Hexagonal NdMn6Si6 from first principles

NdMn6Si6 was modelled from NdMn6Ge6 (P6/mmm) by replacing Ge by Si. The last PBE run on this cell left a force of 0.13 eV/Å, so it isn't at rest in the electronic state that this run found.

Method
PBE: plane-wave DFT (VASP), gave the structure
MACE-MPA-0: machine-learned potential, relaxed for itself
LDA: all-electron DFT (FLEUR), at the PBE geometry

Computing times, on virtual CPUs of a shared Intel Xeon (Granite Rapids) server
Method | k-points | One run
PBE (VASP) | 7×7×4 | not given
LDA (FLEUR) | 7×7×4 | 34 min on 6 CPUs
MACE-MPA-0 | n/a | under 1 s on 1 CPU
One run is the wall time to compute the 13-atom cell from scratch, at fixed geometry with those k-points, plus any analysis of its bands, orbitals and charges, which differs between methods.

The density of states is a broadened average over interpolated bands, and can be 20% or more from the value at the Fermi level itself. The formation energy's elemental references include antiferromagnetic fcc Mn. PBE: Without U the 4f levels lie too near the Fermi level. LDA: The open 4f shell is treated as ordinary bands, which puts it at or too near the Fermi level, so gaps aren't realistic. The spins were started parallel, and another order may lie lower.

Structure
data_NdMn6Si6
_symmetry_space_group_name_H-M 'P6/mmm'
_symmetry_Int_Tables_number 191
_cell_length_a 5.045
_cell_length_b 5.045
_cell_length_c 7.918
_cell_angle_alpha 90
_cell_angle_beta 90
_cell_angle_gamma 120
loop_
_atom_site_label
_atom_site_fract_x
_atom_site_fract_y
_atom_site_fract_z
Mn1 0 0.5 0.2525
Si1 0.3333 0.6667 0
Si2 0.3333 0.6667 0.5
Si3 0 0 0.3515
Nd1 0 0 0

Properties
Property | Method and value
Formation energy (eV/atom) | MACE-MPA-0 gives −0.412
Spin moment per atom (μB) | LDA gives 0.25
Volume per atom (Å³) | MACE-MPA-0 gives 13.55
Bulk modulus (GPa) | MACE-MPA-0 gives 125
Density of states within 0.4 eV of E_F (states/eV per atom) | LDA gives 1.84

Stability
At 0 K, MACE-MPA-0 finds no imaginary vibration in a supercell of 52 atoms.